Relaxed structures: CdZnO2

In CdZnO2, one Cd atom in 8 was replaced by Ga or Ag. All runs used one cell of 32 atoms, in which the atoms and the lattice relaxed.

CdZnO2 (Pna21), relaxed in r2SCAN:
{"group": "Pna2_1", "cell": {"a": 5.895, "b": 6.891, "c": 5.452}, "sites": [["Cd", "4a", 0.0897, 0.377, 0.9989], ["O", "4a", 0.0614, 0.8924, 0.3623], ["O", "4a", 0.1004, 0.3577, 0.4058], ["Zn", "4a", 0.0765, 0.8734, 0.0017]]}

CdZnO2 (Pna21), relaxed in B3LYP:
{"group": "Pna2_1", "cell": {"a": 5.968, "b": 6.946, "c": 5.542}, "sites": [["Cd", "4a", 0.0896, 0.1234, 0.0002], ["O", "4a", 0.0637, 0.6085, 0.3625], ["O", "4a", 0.1001, 0.1413, 0.4035], ["Zn", "4a", 0.0765, 0.6262, 0.0026]]}

Ga substituting for Cd in CdZnO2 (Pna21), 1 in 8, relaxed in r2SCAN:
32
Lattice="-5.867 -0.003 -5.4439 5.8756 -0.0017 -5.4531 0.0035 -6.8126 -5.4515" pbc="T T T"
O 0.625 -5.819 -14.454
Zn -0.435 -4.275 -13.657
O 2.533 -6.081 -11.711
O -0.363 -4.112 -11.698
O -3.567 -6.089 -11.544
Cd 0.501 -5.988 -10.891
Cd -2.397 -4.264 -10.891
Cd 3.481 -4.281 -10.894
Zn 0.474 -2.533 -10.869
O 0.361 -2.695 -8.912
O -2.558 -0.705 -8.909
O 0.583 -5.865 -8.702
O -2.314 -4.375 -8.675
O 3.529 -4.418 -8.671
Zn -3.385 -5.95 -8.21
Cd -3.453 -2.563 -8.18
Cd 2.423 -2.582 -8.166
Cd -0.492 -0.807 -8.216
Zn 2.445 -5.958 -8.127
Zn -0.433 -4.298 -8.128
O -0.23 -4.376 -6.1
O -3.517 -2.466 -5.962
O -0.624 -1.01 -6.019
O 2.383 -2.413 -5.949
O 5.432 -0.711 -5.84
Ga 0.549 -5.956 -5.439
Zn 0.473 -2.56 -5.446
Zn -2.504 -0.876 -5.432
Zn 3.4 -0.805 -5.422
O 0.358 -2.657 -3.494
O -2.553 -0.74 -3.48
Cd -0.532 -0.846 -2.666

Ga substituting for Cd in CdZnO2 (Pna21), 1 in 8, relaxed in PBEsol:
32
Lattice="-5.8496 -0.0018 -5.4421 5.8584 -0.0018 -5.4516 0.0044 -6.7911 -5.4492" pbc="T T T"
O 0.62 -5.805 -14.443
Zn -0.434 -4.262 -13.65
O 2.522 -6.057 -11.706
O -0.368 -4.103 -11.692
O -3.547 -6.066 -11.544
Cd 0.498 -5.966 -10.883
Cd 3.466 -4.267 -10.886
Cd -2.392 -4.247 -10.883
Zn 0.474 -2.528 -10.866
O 0.366 -2.683 -8.91
O -2.544 -0.704 -8.906
O 0.58 -5.849 -8.701
O -2.31 -4.358 -8.679
O 3.517 -4.4 -8.676
Zn -3.375 -5.931 -8.205
Cd -3.438 -2.551 -8.174
Cd 2.418 -2.573 -8.159
Cd -0.487 -0.808 -8.205
Zn 2.44 -5.94 -8.125
Zn -0.434 -4.283 -8.126
O -0.239 -4.353 -6.101
O -3.503 -2.458 -5.967
O 2.377 -2.406 -5.953
O -0.617 -1.002 -6.017
O 5.412 -0.72 -5.851
Ga 0.544 -5.938 -5.438
Zn 0.473 -2.551 -5.441
Zn -2.493 -0.872 -5.428
Zn 3.39 -0.801 -5.42
O 0.364 -2.648 -3.49
O -2.541 -0.74 -3.478
Cd -0.527 -0.847 -2.665

Ga substituting for Cd in CdZnO2 (Pna21), 1 in 8, relaxed in r2SCAN+D3(BJ)-ATM:
32
Lattice="-5.8521 -0.0033 -5.429 5.8614 -0.0015 -5.439 0.0037 -6.7976 -5.437" pbc="T T T"
O 0.625 -5.805 -14.415
Zn -0.432 -4.267 -13.621
O 2.528 -6.068 -11.679
O -0.36 -4.103 -11.667
O -3.556 -6.076 -11.514
Cd 0.5 -5.976 -10.861
Cd -2.389 -4.257 -10.862
Cd 3.473 -4.27 -10.866
Zn 0.472 -2.526 -10.841
O 0.359 -2.688 -8.888
O -2.551 -0.703 -8.885
O 0.581 -5.853 -8.676
O -2.308 -4.366 -8.651
O 3.521 -4.41 -8.648
Zn -3.377 -5.936 -8.187
Cd -3.444 -2.557 -8.159
Cd -0.488 -0.803 -8.194
Zn 2.44 -5.945 -8.106
Zn -0.432 -4.288 -8.106
Cd 2.418 -2.577 -8.145
O -0.229 -4.365 -6.084
O -0.622 -1.008 -6.003
O -3.509 -2.46 -5.946
O 2.378 -2.409 -5.932
O 5.419 -0.71 -5.823
Ga 0.548 -5.942 -5.425
Zn 0.472 -2.555 -5.434
Zn -2.497 -0.873 -5.419
Zn 3.393 -0.804 -5.409
O 0.355 -2.651 -3.486
O -2.548 -0.738 -3.471
Cd -0.532 -0.846 -2.657

Ga substituting for Cd in CdZnO2 (Pna21), 1 in 8, relaxed in HSE06:
32
Lattice="-5.8803 -0.0057 -5.4546 5.8962 -0.0009 -5.4717 0.0052 -6.8299 -5.4673" pbc="T T T"
O 0.627 -5.844 -14.497
Zn -0.435 -4.282 -13.69
O 2.544 -6.088 -11.741
O -0.366 -4.13 -11.718
O -3.577 -6.099 -11.567
Cd 0.511 -6.004 -10.929
Cd -2.402 -4.273 -10.923
Cd 3.495 -4.298 -10.921
Zn 0.492 -2.546 -10.895
O 0.376 -2.691 -8.928
O -2.557 -0.718 -8.924
O 0.584 -5.886 -8.74
O -2.321 -4.38 -8.709
O 3.537 -4.424 -8.704
Zn -3.385 -5.967 -8.233
Zn 2.453 -5.974 -8.154
Zn -0.429 -4.31 -8.16
Cd -3.455 -2.572 -8.199
Cd 2.437 -2.588 -8.186
Cd -0.494 -0.813 -8.237
O -0.238 -4.392 -6.115
O -3.514 -2.482 -5.986
O 2.394 -2.423 -5.971
O -0.618 -1.006 -6.038
O 5.457 -0.709 -5.874
Ga 0.548 -5.972 -5.455
Zn 0.479 -2.568 -5.454
Zn -2.507 -0.883 -5.439
Zn 3.41 -0.804 -5.436
O 0.37 -2.66 -3.492
O -2.552 -0.752 -3.478
Cd -0.526 -0.846 -2.683

Ag substituting for Cd in CdZnO2 (Pna21), 1 in 8, spin-polarized, relaxed in r2SCAN:
32
Lattice="-5.7842 -0.0085 -5.417 5.8134 0.0005 -5.4482 0.0094 -7.0036 -5.4378" pbc="T T T"
O 0.585 -5.99 -14.048
Zn -0.398 -4.381 -13.57
O -3.309 -6.285 -11.616
O 2.632 -6.262 -11.631
O -0.371 -4.272 -11.595
Cd 0.545 -6.146 -10.945
Cd -2.444 -4.42 -10.867
Cd 3.496 -4.396 -10.877
Zn 0.499 -2.7 -10.838
O 0.39 -2.757 -8.878
O -2.54 -0.759 -8.874
O 0.585 -5.995 -8.727
O 3.477 -4.505 -8.664
O -2.3 -4.508 -8.643
Zn -3.332 -6.123 -8.163
Zn 2.466 -6.12 -8.155
Zn -0.392 -4.391 -8.151
Cd -0.451 -0.858 -8.2
Cd -3.362 -2.65 -8.138
Cd 2.451 -2.63 -8.15
O -0.253 -4.164 -6.187
O -0.585 -0.98 -5.96
O -3.419 -2.556 -5.916
O 2.367 -2.489 -5.928
O 5.28 -1.096 -5.924
Ag 0.298 -6.14 -5.57
Zn 0.467 -2.54 -5.396
Zn -2.488 -0.884 -5.42
Zn 3.379 -0.89 -5.413
O -2.531 -0.749 -3.452
O 0.347 -2.723 -3.438
Cd -0.473 -0.827 -2.697

Ag substituting for Cd in CdZnO2 (Pna21), 1 in 8, spin-polarized, relaxed in PBEsol:
32
Lattice="-5.7659 -0.0084 -5.4154 5.8011 0.005 -5.4531 0.0098 -6.9631 -5.4365" pbc="T T T"
O 0.589 -5.951 -14.1
Zn -0.388 -4.353 -13.577
O -3.306 -6.245 -11.607
O 2.613 -6.224 -11.645
O -0.366 -4.25 -11.605
Cd 0.545 -6.108 -10.927
Cd -2.431 -4.398 -10.864
Cd 3.492 -4.379 -10.873
Zn 0.51 -2.688 -10.837
O 0.399 -2.735 -8.88
O -2.523 -0.753 -8.875
O 0.589 -5.96 -8.724
O -2.291 -4.48 -8.65
O 3.473 -4.473 -8.671
Zn -3.327 -6.089 -8.17
Cd -0.441 -0.844 -8.197
Zn 2.466 -6.082 -8.141
Zn -0.391 -4.361 -8.145
Cd -3.344 -2.632 -8.129
Cd 2.451 -2.61 -8.144
O -0.258 -4.13 -6.185
O -0.579 -0.967 -5.97
O -3.403 -2.547 -5.916
O 2.365 -2.476 -5.933
O 5.269 -1.09 -5.925
Ag 0.262 -6.1 -5.586
Zn 0.472 -2.518 -5.39
Zn -2.477 -0.876 -5.419
Zn 3.373 -0.879 -5.413
O -2.512 -0.75 -3.451
O 0.355 -2.7 -3.435
Cd -0.468 -0.819 -2.681

Ag substituting for Cd in CdZnO2 (Pna21), 1 in 8, spin-polarized, relaxed in r2SCAN+D3(BJ)-ATM:
32
Lattice="-5.7636 -0.0089 -5.397 5.7934 0.0007 -5.4289 0.0094 -6.9995 -5.4182" pbc="T T T"
O 0.581 -5.985 -14.001
Zn -0.396 -4.377 -13.522
O -3.303 -6.283 -11.57
O 2.627 -6.259 -11.59
O -0.37 -4.27 -11.551
Cd 0.543 -6.143 -10.91
Cd -2.441 -4.42 -10.829
Cd 3.486 -4.395 -10.84
Zn 0.5 -2.703 -10.799
O 0.389 -2.756 -8.843
O -2.534 -0.758 -8.839
O 0.58 -5.991 -8.697
O -2.293 -4.506 -8.61
O 3.462 -4.503 -8.631
Cd -0.445 -0.857 -8.175
Zn -3.32 -6.12 -8.138
Zn 2.457 -6.116 -8.125
Zn -0.389 -4.389 -8.122
Cd -3.347 -2.648 -8.11
Cd 2.447 -2.628 -8.121
O -0.245 -4.16 -6.162
O -3.403 -2.556 -5.892
O 2.363 -2.486 -5.904
O 5.267 -1.097 -5.898
O -0.582 -0.979 -5.94
Ag 0.284 -6.136 -5.553
Zn 0.466 -2.535 -5.377
Zn -2.481 -0.884 -5.402
Zn 3.369 -0.889 -5.394
O 0.342 -2.72 -3.423
O -2.523 -0.749 -3.438
Cd -0.468 -0.825 -2.686

Ag substituting for Cd in CdZnO2 (Pna21), 1 in 8, spin-polarized, relaxed in HSE06:
32
Lattice="-5.8237 -0.0097 -5.4549 5.8388 0 -5.4711 0.0019 -6.9853 -5.4693" pbc="T T T"
O 0.569 -5.99 -14.108
Zn -0.422 -4.38 -13.64
O -3.375 -6.253 -11.684
O 2.627 -6.232 -11.674
O -0.396 -4.267 -11.651
Cd 0.537 -6.131 -11.004
Cd -2.457 -4.395 -10.924
Cd 3.501 -4.375 -10.925
Zn 0.485 -2.683 -10.897
O 0.389 -2.743 -8.927
O -2.551 -0.769 -8.921
O 0.568 -5.995 -8.782
O -2.329 -4.49 -8.71
O 3.484 -4.485 -8.715
Zn -3.369 -6.106 -8.196
Zn 2.458 -6.105 -8.217
Zn -0.414 -4.38 -8.209
Cd -3.403 -2.646 -8.187
Cd 2.44 -2.624 -8.189
Cd -0.47 -0.857 -8.232
O -0.267 -4.184 -6.218
O -3.448 -2.553 -5.971
O 2.373 -2.485 -5.974
O 5.317 -1.065 -5.975
O -0.598 -0.974 -5.993
Ag 0.351 -6.123 -5.616
Zn 0.467 -2.544 -5.427
Zn -2.508 -0.888 -5.444
Zn 3.398 -0.886 -5.435
O 0.357 -2.719 -3.46
O -2.549 -0.754 -3.471
Cd -0.493 -0.839 -2.728

Ag substituting for Cd in CdZnO2 (Pna21), 1 in 8, spin-polarized, relaxed in B3LYP:
32
Lattice="-5.9018 -0.0142 -5.5486 5.9077 0.0068 -5.555 -0.0096 -7.0082 -5.5567" pbc="T T T"
O 0.567 -6.016 -14.314
Zn -0.446 -4.392 -13.856
O -3.4 -6.263 -11.893
O 2.624 -6.247 -11.86
O -0.413 -4.277 -11.849
Cd 0.524 -6.151 -11.165
Cd -2.475 -4.381 -11.088
Cd 3.526 -4.386 -11.098
Zn 0.466 -2.669 -11.077
O 0.384 -2.753 -9.087
O -2.587 -0.774 -9.08
O 0.568 -6.017 -8.923
O -2.369 -4.506 -8.859
O 3.524 -4.494 -8.865
Zn 2.474 -6.119 -8.363
Cd -0.5 -0.864 -8.352
Zn -3.422 -6.129 -8.315
Zn -0.435 -4.394 -8.339
Cd -3.47 -2.652 -8.314
Cd 2.445 -2.628 -8.318
O -0.305 -4.208 -6.339
O -3.513 -2.555 -6.078
O 2.377 -2.49 -6.082
O 5.348 -1.057 -6.092
O -0.617 -0.983 -6.093
Ag 0.44 -6.138 -5.637
Zn 0.457 -2.574 -5.518
Zn -2.532 -0.906 -5.523
Zn 3.432 -0.884 -5.525
O 0.361 -2.735 -3.531
O -2.583 -0.758 -3.539
Cd -0.512 -0.848 -2.761
